Relaxed structures: C13H9BrN2O2S

In C13H9BrN2O2S, every S atom was replaced by Se or Te. Each began in the structure of C13H9BrN2O2S, and the atoms and the lattice relaxed within its symmetry.

C13H9BrN2O2S (P21/c), relaxed in r2SCAN+D3(BJ) (our DFT code):
{"group": "P2_1/c", "cell": {"a": 4.217, "b": 28.181, "c": 10.24, "beta": 96.62}, "sites": [["Br", "4e", 0.3439, 0.0245, 0.6475], ["C", "4e", 0.0006, 0.1822, 0.4872], ["C", "4e", 0.0751, 0.608, 0.1207], ["C", "4e", 0.0758, 0.2443, 0.1075], ["C", "4e", 0.1555, 0.2086, 0.591], ["C", "4e", 0.1607, 0.7235, 0.4795], ["C", "4e", 0.2349, 0.7034, 0.1004], ["C", "4e", 0.2401, 0.6454, 0.668], ["C", "4e", 0.3161, 0.7494, 0.5827], ["C", "4e", 0.3332, 0.6454, 0.5436], ["C", "4e", 0.3361, 0.609, 0.7593], ["C", "4e", 0.3824, 0.0698, 0.8997], ["C", "4e", 0.4766, 0.072, 0.772], ["C", "4e", 0.4785, 0.1069, 0.9925], ["H", "4e", 0.0351, 0.0731, 0.3884], ["H", "4e", 0.0558, 0.6226, 0.2181], ["H", "4e", 0.0925, 0.6737, 0.6986], ["H", "4e", 0.1936, 0.2232, 0.187], ["H", "4e", 0.2565, 0.6109, 0.8558], ["H", "4e", 0.3271, 0.6054, 0.1058], ["H", "4e", 0.3429, 0.1917, 0.6558], ["H", "4e", 0.359, 0.6835, 0.181], ["H", "4e", 0.4927, 0.2334, 0.8526], ["N", "4e", 0.2059, 0.0363, 0.9498], ["N", "4e", 0.3738, 0.1003, 0.1098], ["O", "4e", 0.0957, 0.1363, 0.4791], ["O", "4e", 0.2524, 0.678, 0.4484], ["S", "4e", 0.1746, 0.0515, 0.0998]]}

C13H9BrN2O2S (P21/c), relaxed in rVV10 (our DFT code):
{"group": "P2_1/c", "cell": {"a": 4.191, "b": 28.355, "c": 10.195, "beta": 96.73}, "sites": [["Br", "4e", 0.3457, 0.0234, 0.644], ["C", "4e", 0.0004, 0.1819, 0.4887], ["C", "4e", 0.0781, 0.2446, 0.1104], ["C", "4e", 0.0818, 0.6072, 0.12], ["C", "4e", 0.1567, 0.2083, 0.5941], ["C", "4e", 0.1593, 0.7236, 0.4783], ["C", "4e", 0.2349, 0.7034, 0.101], ["C", "4e", 0.2396, 0.6451, 0.6688], ["C", "4e", 0.3155, 0.7493, 0.5834], ["C", "4e", 0.3335, 0.645, 0.5431], ["C", "4e", 0.3349, 0.6086, 0.761], ["C", "4e", 0.3818, 0.0691, 0.8996], ["C", "4e", 0.4773, 0.0714, 0.7708], ["C", "4e", 0.4778, 0.1063, 0.9938], ["H", "4e", 0.0264, 0.072, 0.391], ["H", "4e", 0.0588, 0.6214, 0.2186], ["H", "4e", 0.0914, 0.6736, 0.6997], ["H", "4e", 0.1965, 0.2236, 0.1913], ["H", "4e", 0.2535, 0.6105, 0.8584], ["H", "4e", 0.3377, 0.6054, 0.1055], ["H", "4e", 0.3441, 0.1912, 0.6607], ["H", "4e", 0.3593, 0.6837, 0.1832], ["H", "4e", 0.4929, 0.2331, 0.8504], ["N", "4e", 0.2046, 0.0353, 0.9496], ["N", "4e", 0.3733, 0.0997, 0.1125], ["O", "4e", 0.0944, 0.1357, 0.4814], ["O", "4e", 0.2523, 0.6778, 0.4463], ["S", "4e", 0.1717, 0.0502, 0.1029]]}

C13H9BrN2O2S (P21/c), relaxed in r2SCAN+D3(BJ)-ATM (our DFT code):
{"group": "P2_1/c", "cell": {"a": 4.252, "b": 28.18, "c": 10.276, "beta": 96.62}, "sites": [["Br", "4e", 0.3455, 0.0244, 0.6484], ["C", "4e", 0.0006, 0.1823, 0.4865], ["C", "4e", 0.0716, 0.6081, 0.1213], ["C", "4e", 0.0743, 0.2441, 0.1061], ["C", "4e", 0.1545, 0.2089, 0.5896], ["C", "4e", 0.1619, 0.7235, 0.4802], ["C", "4e", 0.2346, 0.7034, 0.1004], ["C", "4e", 0.2411, 0.6453, 0.668], ["C", "4e", 0.3164, 0.7495, 0.5828], ["C", "4e", 0.3339, 0.6454, 0.5442], ["C", "4e", 0.3364, 0.6089, 0.7589], ["C", "4e", 0.3831, 0.0698, 0.8994], ["C", "4e", 0.4772, 0.0719, 0.7722], ["C", "4e", 0.4786, 0.107, 0.9918], ["H", "4e", 0.0392, 0.0733, 0.3878], ["H", "4e", 0.0528, 0.6228, 0.2183], ["H", "4e", 0.0943, 0.6736, 0.6985], ["H", "4e", 0.1914, 0.2229, 0.185], ["H", "4e", 0.2571, 0.6107, 0.8551], ["H", "4e", 0.3214, 0.6052, 0.1066], ["H", "4e", 0.3415, 0.1921, 0.654], ["H", "4e", 0.3578, 0.6834, 0.1805], ["H", "4e", 0.4929, 0.2336, 0.8531], ["N", "4e", 0.2069, 0.0365, 0.9492], ["N", "4e", 0.374, 0.1005, 0.1086], ["O", "4e", 0.0963, 0.1365, 0.4784], ["O", "4e", 0.2539, 0.678, 0.4493], ["S", "4e", 0.1753, 0.0517, 0.0985]]}

C13H9BrN2O2S (P21/c), relaxed in HSE06+D3 (VASP):
{"group": "P2_1/c", "cell": {"a": 4.405, "b": 28.154, "c": 10.219, "beta": 97.17}, "sites": [["Br", "4e", 0.353, 0.0237, 0.6491], ["C", "4e", 0.0057, 0.6831, 0.014], ["C", "4e", 0.0621, 0.243, 0.105], ["C", "4e", 0.0675, 0.6087, 0.1221], ["C", "4e", 0.1461, 0.2103, 0.5878], ["C", "4e", 0.1762, 0.7234, 0.4791], ["C", "4e", 0.2424, 0.7032, 0.099], ["C", "4e", 0.2532, 0.6449, 0.6666], ["C", "4e", 0.3281, 0.7499, 0.0804], ["C", "4e", 0.3437, 0.6082, 0.7578], ["C", "4e", 0.3457, 0.6455, 0.5435], ["C", "4e", 0.3802, 0.0701, 0.899], ["C", "4e", 0.4705, 0.1073, 0.9914], ["C", "4e", 0.4752, 0.0715, 0.7721], ["H", "4e", 0.047, 0.0744, 0.3861], ["H", "4e", 0.0581, 0.6235, 0.2202], ["H", "4e", 0.1095, 0.6731, 0.6965], ["H", "4e", 0.1783, 0.2213, 0.183], ["H", "4e", 0.264, 0.6098, 0.8536], ["H", "4e", 0.3071, 0.6042, 0.1065], ["H", "4e", 0.3342, 0.1944, 0.651], ["H", "4e", 0.3639, 0.6827, 0.1785], ["H", "4e", 0.4806, 0.235, 0.8567], ["N", "4e", 0.2078, 0.0372, 0.9489], ["N", "4e", 0.3644, 0.1011, 0.1072], ["O", "4e", 0.0922, 0.1377, 0.4769], ["O", "4e", 0.2707, 0.6784, 0.4486], ["S", "4e", 0.1736, 0.053, 0.0958]]}

C13H9BrN2O2Se (P21/c), relaxed in r2SCAN+D3(BJ) (our DFT code):
{"group": "P2_1/c", "cell": {"a": 4.16, "b": 28.69, "c": 10.256, "beta": 96.48}, "sites": [["Br", "4e", 0.3089, 0.0265, 0.6447], ["C", "4e", 0.0349, 0.6843, 0.0151], ["C", "4e", 0.0381, 0.2432, 0.1034], ["C", "4e", 0.1109, 0.6111, 0.1207], ["C", "4e", 0.119, 0.2105, 0.5884], ["C", "4e", 0.199, 0.7229, 0.4848], ["C", "4e", 0.2699, 0.705, 0.1043], ["C", "4e", 0.2829, 0.6464, 0.6732], ["C", "4e", 0.3475, 0.0702, 0.8981], ["C", "4e", 0.3527, 0.7486, 0.5881], ["C", "4e", 0.3743, 0.6462, 0.549], ["C", "4e", 0.3784, 0.6102, 0.7637], ["C", "4e", 0.4393, 0.0734, 0.7692], ["C", "4e", 0.4408, 0.1077, 0.9907], ["H", "4e", 0.0039, 0.5766, 0.1086], ["H", "4e", 0.0853, 0.6247, 0.2183], ["H", "4e", 0.1369, 0.6745, 0.7048], ["H", "4e", 0.1549, 0.2223, 0.1828], ["H", "4e", 0.3016, 0.6123, 0.8607], ["H", "4e", 0.3069, 0.194, 0.6543], ["H", "4e", 0.3677, 0.6093, 0.1077], ["H", "4e", 0.3927, 0.6853, 0.1849], ["H", "4e", 0.4552, 0.233, 0.8464], ["N", "4e", 0.182, 0.0357, 0.9445], ["N", "4e", 0.3494, 0.103, 0.1095], ["O", "4e", 0.0608, 0.1391, 0.4786], ["O", "4e", 0.2939, 0.6783, 0.4543], ["Se", "4e", 0.1393, 0.0489, 0.1121]]}

C13H9BrN2O2Se (P21/c), relaxed in rVV10 (our DFT code):
{"group": "P2_1/c", "cell": {"a": 4.148, "b": 28.804, "c": 10.206, "beta": 96.55}, "sites": [["Br", "4e", 0.3146, 0.0255, 0.6411], ["C", "4e", 0.0271, 0.6841, 0.0119], ["C", "4e", 0.0483, 0.2432, 0.1077], ["C", "4e", 0.1102, 0.6102, 0.1178], ["C", "4e", 0.1284, 0.2103, 0.5929], ["C", "4e", 0.19, 0.7228, 0.482], ["C", "4e", 0.2624, 0.7049, 0.1028], ["C", "4e", 0.2758, 0.6459, 0.6726], ["C", "4e", 0.3447, 0.7485, 0.5866], ["C", "4e", 0.3498, 0.0696, 0.8985], ["C", "4e", 0.3686, 0.6455, 0.5471], ["C", "4e", 0.3714, 0.6097, 0.7643], ["C", "4e", 0.444, 0.107, 0.9929], ["C", "4e", 0.4442, 0.0729, 0.7686], ["H", "4e", 0.0041, 0.5754, 0.1044], ["H", "4e", 0.0839, 0.6235, 0.2169], ["H", "4e", 0.1279, 0.6741, 0.7041], ["H", "4e", 0.1663, 0.2223, 0.1881], ["H", "4e", 0.2924, 0.6118, 0.8622], ["H", "4e", 0.3168, 0.1938, 0.6601], ["H", "4e", 0.3693, 0.6089, 0.1041], ["H", "4e", 0.3859, 0.6852, 0.1846], ["H", "4e", 0.4626, 0.2328, 0.8465], ["N", "4e", 0.1818, 0.0348, 0.9439], ["N", "4e", 0.3524, 0.1024, 0.1131], ["O", "4e", 0.0676, 0.1385, 0.4825], ["O", "4e", 0.2864, 0.6779, 0.4507], ["Se", "4e", 0.1363, 0.0476, 0.1162]]}

C13H9BrN2O2Se (P21/c), relaxed in r2SCAN+D3(BJ)-ATM (our DFT code):
{"group": "P2_1/c", "cell": {"a": 4.19, "b": 28.703, "c": 10.296, "beta": 96.45}, "sites": [["Br", "4e", 0.3095, 0.0265, 0.6459], ["C", "4e", 0.0342, 0.2431, 0.1026], ["C", "4e", 0.0374, 0.6844, 0.0154], ["C", "4e", 0.1106, 0.6112, 0.1207], ["C", "4e", 0.1153, 0.2107, 0.5876], ["C", "4e", 0.2019, 0.7229, 0.4851], ["C", "4e", 0.2715, 0.705, 0.104], ["C", "4e", 0.2851, 0.6463, 0.6728], ["C", "4e", 0.3469, 0.0703, 0.8982], ["C", "4e", 0.3545, 0.7486, 0.5878], ["C", "4e", 0.3762, 0.6462, 0.5491], ["C", "4e", 0.3799, 0.6102, 0.7628], ["C", "4e", 0.4388, 0.0734, 0.7699], ["C", "4e", 0.4396, 0.1078, 0.9904], ["H", "4e", 0.0034, 0.5768, 0.1087], ["H", "4e", 0.085, 0.6249, 0.2179], ["H", "4e", 0.1401, 0.6744, 0.7043], ["H", "4e", 0.1502, 0.2222, 0.1815], ["H", "4e", 0.3023, 0.1943, 0.6531], ["H", "4e", 0.3036, 0.6122, 0.8595], ["H", "4e", 0.3657, 0.6093, 0.1079], ["H", "4e", 0.3933, 0.6852, 0.1843], ["H", "4e", 0.4545, 0.2332, 0.8468], ["N", "4e", 0.1818, 0.0358, 0.9444], ["N", "4e", 0.3483, 0.1031, 0.1086], ["O", "4e", 0.0584, 0.1393, 0.4783], ["O", "4e", 0.2966, 0.6783, 0.4549], ["Se", "4e", 0.1386, 0.0492, 0.1111]]}

C13H9BrN2O2Se (P21/c), relaxed in HSE06+D3 (VASP):
{"group": "P2_1/c", "cell": {"a": 4.359, "b": 28.697, "c": 10.245, "beta": 96.8}, "sites": [["Br", "4e", 0.3131, 0.0258, 0.6465], ["C", "4e", 0.0144, 0.2415, 0.1012], ["C", "4e", 0.0503, 0.6856, 0.0151], ["C", "4e", 0.1, 0.2127, 0.5858], ["C", "4e", 0.1142, 0.6118, 0.1182], ["C", "4e", 0.224, 0.7225, 0.4839], ["C", "4e", 0.2862, 0.705, 0.1014], ["C", "4e", 0.3052, 0.6459, 0.6715], ["C", "4e", 0.3391, 0.0702, 0.8984], ["C", "4e", 0.3738, 0.7491, 0.5846], ["C", "4e", 0.3945, 0.6095, 0.7618], ["C", "4e", 0.3946, 0.646, 0.5482], ["C", "4e", 0.4267, 0.1077, 0.9906], ["C", "4e", 0.431, 0.0729, 0.77], ["H", "4e", 0.0029, 0.5779, 0.1061], ["H", "4e", 0.1011, 0.6251, 0.2173], ["H", "4e", 0.1293, 0.2199, 0.1786], ["H", "4e", 0.165, 0.674, 0.7029], ["H", "4e", 0.2881, 0.1973, 0.6498], ["H", "4e", 0.3186, 0.6114, 0.8583], ["H", "4e", 0.3573, 0.6085, 0.1027], ["H", "4e", 0.4059, 0.6847, 0.1805], ["H", "4e", 0.4345, 0.2345, 0.8518], ["N", "4e", 0.1789, 0.0361, 0.9444], ["N", "4e", 0.3358, 0.1032, 0.1083], ["O", "4e", 0.0484, 0.141, 0.4781], ["O", "4e", 0.3214, 0.6784, 0.454], ["Se", "4e", 0.1332, 0.0498, 0.11]]}

C13H9BrN2O2Te (P21/c), relaxed in r2SCAN+D3(BJ) (our DFT code):
{"group": "P2_1/c", "cell": {"a": 4.095, "b": 29.543, "c": 10.249, "beta": 97.17}, "sites": [["Br", "4e", 0.2706, 0.0306, 0.639], ["C", "4e", 0.0039, 0.2122, 0.589], ["C", "4e", 0.082, 0.743, 0.3965], ["C", "4e", 0.1495, 0.6866, 0.0157], ["C", "4e", 0.2263, 0.6152, 0.1195], ["C", "4e", 0.2764, 0.071, 0.8966], ["C", "4e", 0.3238, 0.7236, 0.4863], ["C", "4e", 0.3428, 0.1093, 0.9898], ["C", "4e", 0.3728, 0.0762, 0.7687], ["C", "4e", 0.3839, 0.6496, 0.6727], ["C", "4e", 0.3884, 0.7064, 0.1068], ["C", "4e", 0.4593, 0.6137, 0.7628], ["C", "4e", 0.4765, 0.7486, 0.5908], ["C", "4e", 0.4854, 0.6484, 0.5506], ["H", "4e", 0.0345, 0.2225, 0.1836], ["H", "4e", 0.1258, 0.5813, 0.1027], ["H", "4e", 0.1942, 0.6271, 0.218], ["H", "4e", 0.1957, 0.1963, 0.6559], ["H", "4e", 0.2467, 0.6782, 0.703], ["H", "4e", 0.3275, 0.2337, 0.8426], ["H", "4e", 0.3785, 0.6164, 0.859], ["H", "4e", 0.4886, 0.6149, 0.1092], ["H", "4e", 0.4901, 0.1872, 0.3114], ["N", "4e", 0.1342, 0.0351, 0.941], ["N", "4e", 0.2503, 0.1056, 0.107], ["O", "4e", 0.0495, 0.6429, 0.021], ["O", "4e", 0.4257, 0.6805, 0.4566], ["Te", "4e", 0.0571, 0.0445, 0.1279]]}

C13H9BrN2O2Te (P21/c), relaxed in rVV10 (our DFT code):
{"group": "P2_1/c", "cell": {"a": 4.095, "b": 29.801, "c": 10.171, "beta": 97.38}, "sites": [["Br", "4e", 0.2769, 0.0299, 0.6339], ["C", "4e", 0.012, 0.2124, 0.5914], ["C", "4e", 0.0735, 0.7428, 0.3942], ["C", "4e", 0.1437, 0.6869, 0.0145], ["C", "4e", 0.2264, 0.615, 0.1187], ["C", "4e", 0.2778, 0.071, 0.8956], ["C", "4e", 0.3176, 0.7235, 0.4854], ["C", "4e", 0.3438, 0.1092, 0.9904], ["C", "4e", 0.3765, 0.0761, 0.7664], ["C", "4e", 0.3795, 0.6493, 0.6741], ["C", "4e", 0.3843, 0.7066, 0.1072], ["C", "4e", 0.4541, 0.6134, 0.7655], ["C", "4e", 0.4723, 0.7485, 0.5912], ["C", "4e", 0.4825, 0.6482, 0.5506], ["H", "4e", 0.0446, 0.2223, 0.1869], ["H", "4e", 0.1246, 0.5812, 0.1009], ["H", "4e", 0.1972, 0.6266, 0.2192], ["H", "4e", 0.2048, 0.1966, 0.6597], ["H", "4e", 0.2406, 0.6778, 0.7046], ["H", "4e", 0.3298, 0.2337, 0.8411], ["H", "4e", 0.3705, 0.6161, 0.8624], ["H", "4e", 0.4897, 0.6149, 0.107], ["H", "4e", 0.4928, 0.1873, 0.3098], ["N", "4e", 0.1345, 0.035, 0.9396], ["N", "4e", 0.2509, 0.1059, 0.1094], ["O", "4e", 0.0434, 0.6429, 0.0193], ["O", "4e", 0.4214, 0.6804, 0.4547], ["Te", "4e", 0.0554, 0.0441, 0.1317]]}

C13H9BrN2O2Te (P21/c), relaxed in r2SCAN+D3(BJ)-ATM (our DFT code):
{"group": "P2_1/c", "cell": {"a": 4.13, "b": 29.543, "c": 10.287, "beta": 97.21}, "sites": [["Br", "4e", 0.2698, 0.0304, 0.6406], ["C", "4e", 0.0008, 0.7123, 0.9117], ["C", "4e", 0.0867, 0.7429, 0.3972], ["C", "4e", 0.1531, 0.6867, 0.0158], ["C", "4e", 0.2271, 0.6152, 0.1193], ["C", "4e", 0.2753, 0.071, 0.8969], ["C", "4e", 0.3272, 0.7236, 0.4866], ["C", "4e", 0.3414, 0.1093, 0.9895], ["C", "4e", 0.3714, 0.0761, 0.7696], ["C", "4e", 0.3871, 0.6495, 0.6723], ["C", "4e", 0.3909, 0.7064, 0.1064], ["C", "4e", 0.4619, 0.6135, 0.762], ["C", "4e", 0.4789, 0.7487, 0.5905], ["C", "4e", 0.4878, 0.6484, 0.5507], ["H", "4e", 0.0289, 0.2224, 0.1825], ["H", "4e", 0.1259, 0.5814, 0.1027], ["H", "4e", 0.1898, 0.1965, 0.655], ["H", "4e", 0.1956, 0.6272, 0.2174], ["H", "4e", 0.2509, 0.6781, 0.7026], ["H", "4e", 0.3265, 0.2338, 0.843], ["H", "4e", 0.3816, 0.6162, 0.8577], ["H", "4e", 0.4872, 0.6147, 0.1093], ["H", "4e", 0.4887, 0.1871, 0.3122], ["N", "4e", 0.1337, 0.0351, 0.941], ["N", "4e", 0.2493, 0.1057, 0.1063], ["O", "4e", 0.0531, 0.6429, 0.021], ["O", "4e", 0.4287, 0.6805, 0.4571], ["Te", "4e", 0.0562, 0.0447, 0.127]]}

C13H9BrN2O2Te (P21/c), relaxed in HSE06+D3 (VASP):
{"group": "P2_1/c", "cell": {"a": 4.294, "b": 29.574, "c": 10.195, "beta": 97.8}, "sites": [["Br", "4e", 0.28, 0.0307, 0.6443], ["C", "4e", 0.0268, 0.714, 0.9073], ["C", "4e", 0.119, 0.7418, 0.3923], ["C", "4e", 0.177, 0.6875, 0.0098], ["C", "4e", 0.2362, 0.6157, 0.1128], ["C", "4e", 0.2652, 0.0714, 0.9003], ["C", "4e", 0.3211, 0.1096, 0.9937], ["C", "4e", 0.3644, 0.724, 0.4791], ["C", "4e", 0.3646, 0.0764, 0.7731], ["C", "4e", 0.4141, 0.6504, 0.6654], ["C", "4e", 0.42, 0.7057, 0.0979], ["C", "4e", 0.4779, 0.6141, 0.7562], ["C", "4e", 0.484, 0.1491, 0.9552], ["C", "4e", 0.4853, 0.25, 0.4189], ["H", "4e", 0.0035, 0.7206, 0.3141], ["H", "4e", 0.1267, 0.5826, 0.0967], ["H", "4e", 0.1669, 0.1994, 0.658], ["H", "4e", 0.2192, 0.6276, 0.2131], ["H", "4e", 0.2845, 0.6792, 0.6946], ["H", "4e", 0.2873, 0.2363, 0.8544], ["H", "4e", 0.3957, 0.6171, 0.8514], ["H", "4e", 0.4603, 0.1857, 0.3218], ["H", "4e", 0.4843, 0.6131, 0.1], ["N", "4e", 0.1296, 0.0354, 0.943], ["N", "4e", 0.227, 0.1056, 0.1096], ["O", "4e", 0.0711, 0.6444, 0.0161], ["O", "4e", 0.4692, 0.6814, 0.4508], ["Te", "4e", 0.0439, 0.045, 0.1271]]}
